Computed properties of Pt2Zn (P63/mmc)

Pt2Zn was derived from Pt2Al (P63/mmc) by replacing Al by Zn.

The geometry is from r2SCAN (our DFT code, 500 eV cutoff) under symmetry constraints. Values from the hybrid HSE06 (our DFT code), PBEsol (our DFT code) and the machine-learned potential PET-OMat-S follow a separate relaxation.

Computing times, on virtual CPUs of a shared AMD EPYC server
Method | k-points | One run
r2SCAN (our DFT code) | 10×10×7 | 32 s on 1 CPU
r2SCAN (VASP) | 10×10×7 | not given
PBEsol (our DFT code) | 10×10×7 | 27 s on 1 CPU
HLE17 (VASP) | 10×10×7 | not given
HSE06 (our DFT code) | 8×8×6 | 50 s on 4 CPUs
PET-OMat-S | n/a | under 1 s on 1 CPU
One run is the wall time to compute the 6-atom cell from scratch, at fixed geometry with those k-points, plus any analysis of its bands, orbitals and charges, which differs between methods.

A machine-learned potential finds that this structure, once disturbed, distorts and gains at least 72 meV per atom. HSE06 tends to make a metal's bands too wide and its moments too large, so a GGA is often nearer to measurement. The density of states is a broadened average over interpolated bands, and can be 20% or more from the value at the Fermi level itself.

{"space_group": "P63/mmc (No. 194)", "abc_angstrom": [4.355, 4.355, 5.39], "angles": [90, 90, 120], "sites": [["Zn", "2d", 0.6667, 0.3333, 0.25], ["Pt", "2a", 0, 0, 0], ["Pt", "2c", 0.3333, 0.6667, 0.25]]}

Property | Method and value
Formation energy (eV/atom) | r2SCAN gives −0.350, HSE06 gives −0.438, PBEsol gives −0.298, PET-OMat-S gives −0.329
Volume per atom (Å³) | r2SCAN gives 14.75, HSE06 gives 14.79, PBEsol gives 14.52, PET-OMat-S gives 15.14
Bulk modulus (GPa) | PBEsol gives 221, PET-OMat-S gives 189
Density of states at E_F (states/eV per atom) | r2SCAN gives 0.69, HSE06 gives 0.45, PBEsol gives 0.71
Highest phonon at Γ (cm⁻¹) | HSE06 gives 211, PBEsol gives 220, PET-OMat-S gives 204

It has no band gap in r2SCAN, and the states at the Fermi level are mainly Pt d. It has none in HSE06 either.

At 0 K, PBEsol finds it unstable, with imaginary vibration at the zone centre (down to 57i cm⁻¹).